CaPtSe3 (P63/mmc)

This crystal was derived from SrNiO3 (P63/mmc) by replacing Ni by Pt, then replacing Sr by Ca, then replacing O by Se.

Structure relaxed by r2SCAN in the program VASP. Also run on that structure: HLE17 (VASP). Relaxed separately: PBEsol (VASP) and the machine-learned potential MACE-MPA-0.

Computing times, on virtual CPUs of a shared Intel Xeon server
Method | k-points | One run
r2SCAN (VASP) | 7×7×5 | not given
r2SCAN (GPAW) | 7×7×5 | 3.7 min on 8 CPUs
PBEsol (VASP) | 7×7×5 | not given
HLE17 (VASP) | 7×7×5 | not given
SCAN (VASP) | 7×7×5 | not given
HSE06 (VASP) | 8×8×6 | not given
MACE-MPA-0 | n/a | under 1 s on 1 CPU
One run is the wall time to compute the 10-atom cell from scratch, at fixed geometry with those k-points, plus any analysis of its bands, orbitals and charges, which differs between methods. HSE06 (VASP) takes its exact exchange from every second k-point along each axis.

A machine-learned potential finds that this structure, once disturbed, distorts and gains at least 136 meV per atom. Spin-orbit coupling is left out of the properties listed below, though the crystal holds Pt. HLE17 is the meta-GGA TPSS with its exchange raised by a quarter and its correlation halved, for band gaps. The density of states is a broadened average over interpolated bands, and can be 20% or more from the value at the Fermi level itself.

The crystal is hexagonal (P63/mmc). Its primitive cell in POSCAR format:
CaPtSe3
1.0
6.6453 0 0
-3.3227 5.755 0
0 0 6.5933
Se Pt Ca
6 2 2
Direct
0.8351 0.6701 0.75
0.1649 0.3299 0.25
0.1649 0.8351 0.25
0.8351 0.1649 0.75
0.3299 0.1649 0.75
0.6701 0.8351 0.25
0 0 0.5
0 0 0
0.3333 0.6667 0.75
0.6667 0.3333 0.25

Property | Method and value
Band gap (eV) | r2SCAN gives 0.00, PBEsol gives 0.00, HLE17 gives 0.12
Formation energy (eV/atom) | r2SCAN gives −0.801, PBEsol gives −0.691, MACE-MPA-0 gives −0.731
Volume per atom (Å³) | r2SCAN gives 25.22, PBEsol gives 24.16, MACE-MPA-0 gives 24.68
Density of states at E_F (states/eV per atom) | r2SCAN gives 0.10, PBEsol gives 0.35

It has no band gap in r2SCAN, and the states at the Fermi level are mainly Se p and Pt d.

At 0 K, MACE-MPA-0 finds it unstable against strain.